CsK2CrF6 (Fm-3m)

The starting structure is that of CsRb2CoF6 (Fm-3m), with Co replaced by Cr, and Rb replaced by K.

VASP relaxed the atoms and the lattice in PBE+U, with PBE PAW potentials (F, K_sv, Cr_pv, Cs_sv), a 520 eV cutoff, Gaussian smearing of 0.05 eV, U = 3.7 eV on Cr d and 4×4×4 k-points along the computed cell's own vectors. r2SCAN was run once at that geometry, with no U, from the same starting spins. Its potential for Cr has the 3p shell in the core. The spins are collinear and spin–orbit coupling is left out, so no moment has an orbital part. An atom's moment is the part within a sphere round it, so the atoms' moments needn't add up to the cell's. In a test, such moments on V to Ni lay typically 0.2 to 0.4 μB from measured ordered moments. In a test, a search of spin orders like the one below ended with antiparallel spins for three in four known antiferromagnets, and with parallel ones for seven in eight ferromagnets.

Computing times, on virtual CPUs of a shared server
Method | k-points | Work | Runs | Total CPU time
PBE+U (VASP) | 4×4×4 | 1 cell of 10 atoms, relaxed | 6 | 2.5 h
r2SCAN (VASP) | 4×4×4 | 1 cell of 10 atoms, fixed geometry | 1 | 12 min
A total includes any relaxation, mostly from another method's geometry, and further runs for band edges, spin states, other properties or references, whose cells and meshes can differ.

A machine-learned potential finds that the relaxed structure, once disturbed, distorts and gains about 90 meV per atom or more. The PBE+U formation energy is against the pure elements, each relaxed by the same method but with no U on Cr. It includes the fitted corrections of Wang et al. (2021) that the Materials Project uses: −0.462 eV for each F and −1.999 eV for each Cr. In a test on known compounds, such values lay typically 0.05 eV per atom from measured enthalpies, and over 0.18 in one case of ten. It doesn't show whether the crystal is stable against other compounds.

The crystal is cubic (Fm-3m). Its 10-atom cell in fractional coordinates:
a, b, c = 6.659, 6.659, 6.659 Å; α, β, γ = 60°, 60°, 60°
F 0.2069 0.2069 0.7931
F 0.2069 0.7931 0.7931
F 0.7931 0.7931 0.2069
F 0.2069 0.7931 0.2069
F 0.7931 0.2069 0.7931
F 0.7931 0.2069 0.2069
K 0.25 0.25 0.25
K 0.75 0.75 0.75
Cr 0 0 0
Cs 0.5 0.5 0.5

Spin moments in μB, in the same order of atoms:
PBE+U: 0.00 0.00 0.00 0.00 0.00 0.00 0.00 0.00 2.92 0.00
r2SCAN: 0.01 0.01 0.01 0.01 0.01 0.01 0.00 0.00 2.87 0.00

Property | Method and value
Net spin moment of the 10-atom cell | PBE+U gives 3.00 μB, r2SCAN gives 3.00 μB
Formation energy | PBE+U gives −3.016 eV/atom
Volume | PBE+U gives 20.88 Å³ per atom

In PBE+U the state given has parallel spins, and a gap at the computed k-points. Its spins started with sizes of 4 μB on Cr. The crystal was first relaxed from a start with parallel spins, and two other patterns of signs were then tried at that geometry. The first state is the one given. The nearest other had antiparallel spins that cancel, and lay within 1 meV per atom of Cr of it, above or below. So small a difference leaves the true order open. The relaxation kept the symmetry of the atoms and their starting spins. Any distortions of under 0.02 Å were then averaged out.